Relaxed structures: AuBiNb2O6

In AuBiNb2O6, every Au atom was replaced by Cu or Ag. Each began in the structure of AuBiNb2O6, and the atoms and the lattice relaxed within its symmetry.

AgBiNb2O6 (Pmm2), held on the lattice of AuBiNb2O6, relaxed in PBEsol (GPAW):
{"group": "Pmm2", "cell": {"a": 3.666, "b": 7.601, "c": 4.653}, "sites": [["Ag", "1a", 0, 0, 0.998], ["Bi", "1b", 0, 0.5, 0.8157], ["Nb", "2h", 0.5, 0.2203, 0.3699], ["O", "1c", 0.5, 0, 0.5861], ["O", "1d", 0.5, 0.5, 0.501], ["O", "2g", 0, 0.2639, 0.4998], ["O", "2h", 0.5, 0.2941, 0.9898]]}
